Relaxed structures: WPt2Ni

Films of WPt2Ni with (100) faces were cut to different thicknesses. Each has the bulk's composition, and bare surfaces. Indices refer to the conventional cell of the ordered crystal (I4/mmm). On the tetragonal axes of the simpler crystal in which Ni and W aren't told apart, (100) is of the type {110}. The in-plane lattice was held at the bulk's, and all atoms relaxed.

WPt2Ni (I4/mmm), relaxed in PBEsol:
{"group": "I4/mmm", "cell": {"a": 3.789, "c": 7.739}, "sites": [["Ni", "2b", 0, 0, 0.5], ["Pt", "4d", 0, 0.5, 0.25], ["W", "2a", 0, 0, 0]]}

The (100) surface of WPt2Ni (I4/mmm), 3.8 Å film, relaxed in r2SCAN:
8
Lattice="3.8062 0 0 0 7.7612 0 0 0 14.8949" pbc="T T F"
Ni 1.903 0 6.386
Pt 0 2.187 6.485
Pt 0 5.574 6.485
W 1.903 3.881 6.963
W 0 0 7.932
Pt 1.903 1.693 8.41
Pt 1.903 6.068 8.41
Ni 0 3.881 8.509

The (100) surface of WPt2Ni (I4/mmm), 3.8 Å film, relaxed in PBEsol:
8
Lattice="3.7889 0 0 0 7.7389 0 0 0 14.8949" pbc="T T F"
Ni 1.894 0 6.43
Pt 0 2.152 6.491
Pt 0 5.587 6.491
W 1.894 3.869 6.922
W 0 0 7.973
Pt 1.894 1.717 8.404
Pt 1.894 6.022 8.404
Ni 0 3.869 8.465

The (100) surface of WPt2Ni (I4/mmm), 5.7 Å film, relaxed in r2SCAN:
12
Lattice="3.8062 0 0 0 7.7612 0 0 0 16.7897" pbc="T T F"
Pt 0 2.09 6.477
Pt 0 5.671 6.477
W 1.903 3.881 6.553
Ni 1.903 0 6.674
W 0 0 8.395
Pt 1.903 1.981 8.395
Ni 0 3.881 8.395
Pt 1.903 5.78 8.395
Ni 1.903 0 10.116
W 1.903 3.881 10.237
Pt 0 2.09 10.313
Pt 0 5.671 10.313

The (100) surface of WPt2Ni (I4/mmm), 5.7 Å film, relaxed in PBEsol:
12
Lattice="3.7889 0 0 0 7.7389 0 0 0 16.7897" pbc="T T F"
Pt 0 2.066 6.493
Pt 0 5.673 6.493
W 1.894 3.869 6.563
Ni 1.894 0 6.668
W 0 0 8.395
Pt 1.894 1.974 8.395
Ni 0 3.869 8.395
Pt 1.894 5.765 8.395
Ni 1.894 0 10.121
W 1.894 3.869 10.227
Pt 0 2.066 10.296
Pt 0 5.673 10.296

The (100) surface of WPt2Ni (I4/mmm), 7.6 Å film, relaxed in r2SCAN:
16
Lattice="3.8062 0 0 0 7.7612 0 0 0 18.6846" pbc="T T F"
Pt 0 2.122 6.47
Pt 0 5.639 6.47
Ni 1.903 0 6.599
W 1.903 3.881 6.638
W 0 0 8.159
Pt 1.903 1.967 8.401
Ni 0 3.881 8.417
Pt 1.903 5.794 8.401
Ni 1.903 0 10.268
Pt 0 1.913 10.284
Pt 0 5.848 10.284
W 1.903 3.881 10.525
W 0 0 12.046
Ni 0 3.881 12.086
Pt 1.903 1.758 12.214
Pt 1.903 6.003 12.214

The (100) surface of WPt2Ni (I4/mmm), 7.6 Å film, relaxed in PBEsol:
16
Lattice="3.7889 0 0 0 7.7389 0 0 0 18.6846" pbc="T T F"
Pt 0 2.1 6.491
Pt 0 5.639 6.491
Ni 1.894 0 6.605
W 1.894 3.869 6.643
W 0 0 8.184
Pt 1.894 1.961 8.405
Ni 0 3.869 8.416
Pt 1.894 5.778 8.405
Ni 1.894 0 10.268
Pt 0 1.908 10.28
Pt 0 5.831 10.28
W 1.894 3.869 10.5
W 0 0 12.042
Ni 0 3.869 12.08
Pt 1.894 1.77 12.193
Pt 1.894 5.969 12.193

The (100) surface of WPt2Ni (I4/mmm), 9.5 Å film, relaxed in r2SCAN:
20
Lattice="3.8062 0 0 0 7.7612 0 0 0 20.5794" pbc="T T F"
Pt 0 2.119 6.462
Pt 0 5.642 6.462
Ni 1.903 0 6.599
W 1.903 3.881 6.632
W 0 0 8.197
Pt 1.903 1.937 8.396
Ni 0 3.881 8.449
Pt 1.903 5.825 8.396
Ni 1.903 0 10.29
Pt 0 1.9 10.29
W 1.903 3.881 10.29
Pt 0 5.861 10.29
Ni 0 3.881 12.13
Pt 1.903 1.937 12.184
Pt 1.903 5.825 12.184
W 0 0 12.383
W 1.903 3.881 13.947
Ni 1.903 0 13.981
Pt 0 2.119 14.118
Pt 0 5.642 14.118

The (100) surface of WPt2Ni (I4/mmm), 9.5 Å film, relaxed in PBEsol:
20
Lattice="3.7889 0 0 0 7.7389 0 0 0 20.5794" pbc="T T F"
Pt 0 2.095 6.488
Pt 0 5.644 6.488
Ni 1.894 0 6.608
W 1.894 3.869 6.641
W 0 0 8.223
Pt 1.894 1.932 8.404
Ni 0 3.869 8.445
Pt 1.894 5.807 8.404
Ni 1.894 0 10.29
Pt 0 1.899 10.29
W 1.894 3.869 10.29
Pt 0 5.84 10.29
Ni 0 3.869 12.134
Pt 1.894 1.932 12.176
Pt 1.894 5.807 12.176
W 0 0 12.356
W 1.894 3.869 13.938
Ni 1.894 0 13.971
Pt 0 2.095 14.091
Pt 0 5.644 14.091
